Crystal record: MgPr4Ni (F-43m)

The starting structure is Materials Project mp-1209708.

VASP relaxed the atoms and the lattice in PBE, with PBE PAW potentials (Mg, Ni_pv, Pr_3), a 520 eV cutoff, Gaussian smearing of 0.1 eV and 3×3×3 k-points along the computed cell's own vectors. The spins are collinear and spin–orbit coupling is left out, so no moment has an orbital part. An atom's moment is the part within a sphere round it, so the atoms' moments needn't add up to the cell's.

Computing times, on virtual CPUs of a shared Intel Xeon server
Method | k-points | Work | Runs | Total CPU time
PBE (VASP) | 3×3×3 | 1 cell of 24 atoms, relaxed | 4 | 2.7 h
A total includes any relaxation, mostly from another method's geometry, and further runs for band edges, spin states, other properties or references, whose cells and meshes can differ.

The 4f electrons of Pr are frozen in the core, as in Pr³⁺, so no computed moment includes theirs. By Hund's rules the free ion has 3.2 μB, from spin and orbit together, and a crystal's field can lower that. The PBE formation energy is against the pure elements, each relaxed by the same method, and has no fitted corrections. In a test on known compounds, such values lay typically 0.05 eV per atom from measured enthalpies, and over 0.18 in one case of ten. It doesn't show whether the crystal is stable against other compounds.

The crystal is cubic (F-43m). Its 24-atom cell in extended XYZ format, in Å:
24
Lattice="0 7.0725 7.0725 7.0725 0 7.0725 7.0725 7.0725 0" pbc="T T T"
Mg 5.957 5.957 8.188
Mg 5.957 8.188 5.957
Mg 8.188 8.188 8.188
Mg 8.188 5.957 5.957
Ni 5.061 5.061 2.011
Ni 5.061 2.011 5.061
Ni 2.011 2.011 2.011
Ni 2.011 5.061 5.061
Pr 7.072 11.457 7.072
Pr 7.072 2.688 7.072
Pr 7.072 7.072 2.688
Pr 7.072 7.072 11.457
Pr 11.457 7.072 7.072
Pr 2.688 7.072 7.072
Pr 10.609 13.245 10.609
Pr 10.609 7.972 10.609
Pr 10.609 10.609 7.972
Pr 10.609 10.609 13.245
Pr 13.245 10.609 10.609
Pr 7.972 10.609 10.609
Pr 9.253 9.253 4.892
Pr 9.253 4.892 9.253
Pr 4.892 4.892 4.892
Pr 4.892 9.253 9.253

Spin moments in μB, without the 4f electrons of Pr, in the same order of atoms:
PBE: 0.00 0.00 0.00 0.00 0.00 0.00 0.00 0.00 0.00 0.00 0.00 0.00 0.00 0.00 0.00 0.00 0.00 0.00 0.00 0.00 0.00 0.00 0.00 0.00

Property | Method and value
Net spin moment of the 24-atom cell, without the 4f electrons of Pr | PBE gives 0.00 μB
Formation energy | PBE gives −0.154 eV/atom
Volume | PBE gives 29.48 Å³ per atom

In PBE the state given has no atom with a moment of 0.1 μB or more, and no gap or one of under 0.1 eV. Its spins started with sizes of 1.5 μB on Ni. The crystal was first relaxed from a start with parallel spins, and two other patterns of signs were then tried at that geometry. Both ended with much the same moments as the first. An order that wasn't tried may lie lower. The relaxation kept the symmetry of the atoms and their starting spins. Any distortions of under 0.02 Å were then averaged out.

The measured lattice constant a is 14.037 Å (Tuncel et al., 2009; the middle of 3 reports), while PBE gives 14.145 Å.